Relaxed structures: NbCr3C4

In NbCr3C4, the spins of the Cr atoms were started parallel, alternating in sign from one plane of Cr to the next, or absent. Indices refer to the conventional cell of the ordered crystal (C2/m). On the cubic axes of the simpler crystal in which Cr and Nb aren't told apart, (010) is of the type {110}. The atoms, the lattice and the sizes of the moments relaxed in each state.

NbCr3C4 (C2/m), spins ferromagnetic, relaxed in PBE (GPAW):
{"group": "C2/m", "cell": {"a": 9.757, "b": 3.018, "c": 5.207, "beta": 100.48}, "sites": [["C", "4i", 0.1282, 0.5, 0.8865], ["C", "4i", 0.1328, 0, 0.365], ["Cr", "2a", 0, 0, 0], ["Cr", "4i", 0.2396, 0.5, 0.2349], ["Nb", "2d", 0, 0.5, 0.5]]}

NbCr3C4 (C2/m), spins alternating (010) planes, relaxed in PBE (GPAW):
{"group": "C2/m", "cell": {"a": 9.78, "b": 2.975, "c": 5.213, "beta": 99.97}, "sites": [["C", "4i", 0.1269, 0.5, 0.8847], ["C", "4i", 0.1338, 0, 0.3658], ["Cr", "2a", 0, 0, 0], ["Cr", "4i", 0.2408, 0.5, 0.2301], ["Nb", "2d", 0, 0.5, 0.5]]}

NbCr3C4 (C2/m), no spin, relaxed in PBE (GPAW):
{"group": "C2/m", "cell": {"a": 9.736, "b": 2.948, "c": 5.239, "beta": 100.36}, "sites": [["C", "4i", 0.1271, 0.5, 0.8851], ["C", "4i", 0.134, 0, 0.3653], ["Cr", "2a", 0, 0, 0], ["Cr", "4i", 0.2373, 0.5, 0.2256], ["Nb", "2d", 0, 0.5, 0.5]]}
